Computed properties of Bi2AuCuS4 (Pm)

This crystal was modelled from Sc2AgCuS4 (Pm; itself made from ScCuS2 by substitution) by replacing Sc by Bi, then replacing Ag by Au.

We optimised the atoms and lattice with plane-wave PBEsol in GPAW, keeping the symmetry. We then ran the hybrid PBE0 (VASP) and optB88-vdW+U (VASP; U = 5.2 eV on Cu d) on the result. For comparison we relaxed it with the machine-learned potential PET-OMat-S+D3(BJ).

Computing times, on virtual CPUs of a shared server
Method | k-points | One run
PBEsol (GPAW) | 4×7×4 | 3.4 min on 2 CPUs
optB88-vdW+U (VASP) | 4×7×4 | not given
LAK (VASP) | 4×7×4 | not given
PBE0 (VASP) | 3×4×2 | not given
PET-OMat-S+D3(BJ) | n/a | under 1 s on 1 CPU
One run is the wall time to compute the 8-atom cell from scratch, at fixed geometry with those k-points, plus any analysis of its bands, orbitals and charges, which differs between methods.

A machine-learned potential finds that this structure, once disturbed, distorts and gains at least 19 meV per atom. The PBE0 k-mesh misses a band edge, which was reached by a step of 0.24 eV along the PBEsol bands. Spin-orbit coupling is left out of the properties listed below, though the crystal holds Bi. The formation energy's elemental references include the S8 molecule.

Property | PBEsol | PBE0 | optB88-vdW+U | PET-OMat-S+D3(BJ)
Band gap (eV) | 0.07 | 1.42 | 0.21 | n/a
Formation energy (eV/atom) | −0.230 | n/a | n/a | −0.275
Volume per atom (Å³) | 22.30 | n/a | n/a | 22.31

At 0 K, PET-OMat-S+D3(BJ) finds it unstable, with imaginary vibration at the zone centre (down to 45i cm⁻¹).

Monoclinic, Pm (No. 6), with a = 6.384 Å, b = 4.002 Å, c = 6.984 Å, β = 90.4°
S 1a (0.723, 0, 0.861), 1b (0.227, 1/2, 0.661), 1b (0.707, 1/2, 0.307), 1a (0.240, 0, 0.181)
Bi 1b (0.015, 1/2, 0.002), 1a (0.991, 0, 0.499)
Cu 1a (0.594, 0, 0.171)
Au 1b (0.617, 1/2, 0.651)